Relaxed structures: InN

In InN, one N atom in 16 was replaced by Si, S or Se. All runs used one cell of 32 atoms, in which the atoms and the lattice relaxed.

Si substituting for N in InN (Fm-3m), 1 in 16, spin-polarized, relaxed in PBEsol:
{"group": "Im-3m", "cell": {"a": 9.446}, "sites": [["In", "8c", 0.25, 0.25, 0.25], ["In", "12d", 0, 0.25, 0.5], ["In", "12e", 0, 0, 0.2668], ["N", "6b", 0, 0, 0.5], ["N", "24h", 0, 0.2552, 0.2552], ["Si", "2a", 0, 0, 0]]}

S substituting for N in InN (Fm-3m), 1 in 16, relaxed in PBEsol:
{"group": "Im-3m", "cell": {"a": 9.428}, "sites": [["In", "8c", 0.25, 0.25, 0.25], ["In", "12d", 0, 0.25, 0.5], ["In", "12e", 0, 0, 0.2672], ["N", "6b", 0, 0, 0.5], ["N", "24h", 0, 0.2513, 0.2513], ["S", "2a", 0, 0, 0]]}

Se substituting for N in InN (Fm-3m), 1 in 16, relaxed in PBEsol:
{"group": "Im-3m", "cell": {"a": 9.469}, "sites": [["In", "8c", 0.25, 0.25, 0.25], ["In", "12d", 0, 0.25, 0.5], ["In", "12e", 0, 0, 0.2713], ["N", "6b", 0, 0, 0.5], ["N", "24h", 0, 0.2524, 0.2524], ["Se", "2a", 0, 0, 0]]}
